Relaxed structures: Fe6PtNi5

A uniaxial stress strained Fe6PtNi5 along [110]. Positive strain is tensile. Indices refer to the conventional cell of the ordered crystal (P4/mmm). The atoms and the rest of the lattice relaxed, so that the only stress is the imposed one.

Fe6PtNi5 (P4/mmm), -1.6% uniaxial strain along [110], spin-polarized, relaxed in PBE (VASP):
{"group": "Cmmm", "cell": {"a": 3.58, "b": 3.668, "c": 21.551}, "sites": [["Fe", "4k", 0, 0, 0.0927], ["Fe", "4k", 0, 0, 0.2556], ["Fe", "4k", 0, 0, 0.4186], ["Ni", "2c", 0, 0.5, 0.5], ["Ni", "4l", 0, 0.5, 0.1741], ["Ni", "4l", 0, 0.5, 0.3372], ["Pt", "2b", 0, 0.5, 0]]}

Fe6PtNi5 (P4/mmm), -0.8% uniaxial strain along [110], spin-polarized, relaxed in PBE (VASP):
{"group": "Cmmm", "cell": {"a": 3.609, "b": 3.653, "c": 21.502}, "sites": [["Fe", "4k", 0, 0, 0.0927], ["Fe", "4k", 0, 0, 0.2556], ["Fe", "4k", 0, 0, 0.4186], ["Ni", "2c", 0, 0.5, 0.5], ["Ni", "4l", 0, 0.5, 0.1742], ["Ni", "4l", 0, 0.5, 0.3372], ["Pt", "2b", 0, 0.5, 0]]}

Fe6PtNi5 (P4/mmm), +0.8% uniaxial strain along [110], spin-polarized, relaxed in PBE (VASP):
{"group": "Cmmm", "cell": {"a": 3.624, "b": 3.667, "c": 21.414}, "sites": [["Fe", "4k", 0, 0, 0.0927], ["Fe", "4k", 0, 0, 0.2557], ["Fe", "4k", 0, 0, 0.4186], ["Ni", "2c", 0, 0.5, 0.5], ["Ni", "4l", 0, 0.5, 0.1742], ["Ni", "4l", 0, 0.5, 0.3372], ["Pt", "2b", 0, 0.5, 0]]}

Fe6PtNi5 (P4/mmm), +1.6% uniaxial strain along [110], spin-polarized, relaxed in PBE (VASP):
{"group": "Cmmm", "cell": {"a": 3.609, "b": 3.696, "c": 21.377}, "sites": [["Fe", "4k", 0, 0, 0.0927], ["Fe", "4k", 0, 0, 0.2557], ["Fe", "4k", 0, 0, 0.4186], ["Ni", "2c", 0, 0.5, 0.5], ["Ni", "4l", 0, 0.5, 0.1743], ["Ni", "4l", 0, 0.5, 0.3372], ["Pt", "2b", 0, 0.5, 0]]}

Fe6PtNi5 (P4/mmm), +1.6% uniaxial strain along [110], other dimensions held, spin-polarized, relaxed in PBE (VASP):
{"group": "Cmmm", "cell": {"a": 3.638, "b": 3.696, "c": 21.457}, "sites": [["Fe", "4k", 0, 0, 0.0926], ["Fe", "4k", 0, 0, 0.2556], ["Fe", "4k", 0, 0, 0.4186], ["Ni", "2c", 0, 0.5, 0.5], ["Ni", "4l", 0, 0.5, 0.1742], ["Ni", "4l", 0, 0.5, 0.3372], ["Pt", "2b", 0, 0.5, 0]]}
